Computed properties of ZnRhTe (F-43m)

This crystal was modelled from MnRhTe (F-43m) by replacing Mn by Zn.

PBEsol: plane-wave DFT (VASP), gave the structure
HSE06: hybrid DFT (VASP), at the PBEsol geometry
SevenNet-l3i5: machine-learned potential, relaxed for itself

Computing times, on virtual CPUs of a shared AMD EPYC server
Method | k-points | One run
PBEsol (VASP) | 11×11×11 | not given
r2SCAN (VASP) | 11×11×11 | not given
HSE06 (VASP) | 10×10×10 | not given
SevenNet-l3i5 | n/a | under 1 s on 1 CPU
PBEsol+DMFT (w2dynamics) | 18×18×18 | 6 min on 8 CPUs
One run is the wall time to compute the 3-atom cell from scratch, at fixed geometry with those k-points, plus any analysis of its bands, orbitals and charges, which differs between methods. HSE06 (VASP) takes its exact exchange from every second k-point along each axis. DMFT's k-points and times are for primitive cells, which can have fewer atoms, and one run covers its bands and all the iterations of its loop.

The Fermi velocity is from interpolated bands, which at times puts it 10 to 20% too low. HSE06 tends to make a metal's bands too wide and its moments too large, so a GGA is often nearer to measurement. The density of states is a broadened average over interpolated bands, and can be 20% or more from the value at the Fermi level itself.

The crystal is cubic (F-43m). Its primitive cell in extended XYZ format, in Å:
3
Lattice="0 3.0465 3.0465 3.0465 0 3.0465 3.0465 3.0465 0" pbc="T T T"
Zn 0 0 0
Rh 4.57 4.57 4.57
Te 3.046 3.046 3.046

Formation energy (eV/atom): PBEsol gives −0.279, SevenNet-l3i5 gives −0.398
Volume per atom (Å³): PBEsol gives 18.85, SevenNet-l3i5 gives 19.43
Bulk modulus (GPa): PBEsol gives 121, SevenNet-l3i5 gives 111
Density of states at E_F (states/eV per atom): PBEsol gives 0.47, HSE06 gives 0.37
Shear modulus (GPa): PBEsol gives 22, SevenNet-l3i5 gives 23
Debye temperature from elasticity (K): PBEsol gives 200, SevenNet-l3i5 gives 209
Highest phonon at Γ (cm⁻¹): PBEsol gives 168, SevenNet-l3i5 gives 163
Mean Fermi velocity (10⁵ m/s): PBEsol gives 6.4, HSE06 gives 8.1

It has no band gap in PBEsol, and the states at the Fermi level are mainly Rh d and Te p. It has none in HSE06 either. Dynamical mean-field theory (PBEsol+DMFT in w2dynamics; U = 4.5 eV and J = 0.67 eV on Rh d; a static U of 2 eV on Te p) describes the paramagnet at 600 K. Such results depend on U and J, and some true Mott insulators stay metals. The paramagnet is a Fermi liquid. It has a mass enhancement of 1.1 and no large unscreened d moment.

At 0 K, PBEsol finds no imaginary vibration at the zone centre.